Relaxed structures: Mo2SSe3

In Mo2SSe3, every Mo atom was replaced by Zr, W or Re. Each began in the structure of Mo2SSe3, and the atoms and the lattice relaxed within its symmetry.

Mo2SSe3 (P-3m1), relaxed in PBE+D3(BJ):
{"group": "P-3m1", "cell": {"a": 3.244, "c": 25.149}, "sites": [["Mo", "2d", "1/3", "2/3", 0.3722], ["Mo", "2d", "1/3", "2/3", 0.8729], ["S", "2d", "1/3", "2/3", 0.6884], ["Se", "2d", "1/3", "2/3", 0.06], ["Se", "2d", "1/3", "2/3", 0.1941], ["Se", "2d", "1/3", "2/3", 0.5604]]}

Zr2SSe3 (P-3m1), held on the lattice of Mo2SSe3, relaxed in PBE+D3(BJ):
{"group": "P-3m1", "cell": {"a": 3.244, "c": 25.149}, "sites": [["S", "2d", "1/3", "2/3", 0.694], ["Se", "2d", "1/3", "2/3", 0.0541], ["Se", "2d", "1/3", "2/3", 0.2011], ["Se", "2d", "1/3", "2/3", 0.5549], ["Zr", "2d", "1/3", "2/3", 0.3704], ["Zr", "2d", "1/3", "2/3", 0.8721]]}
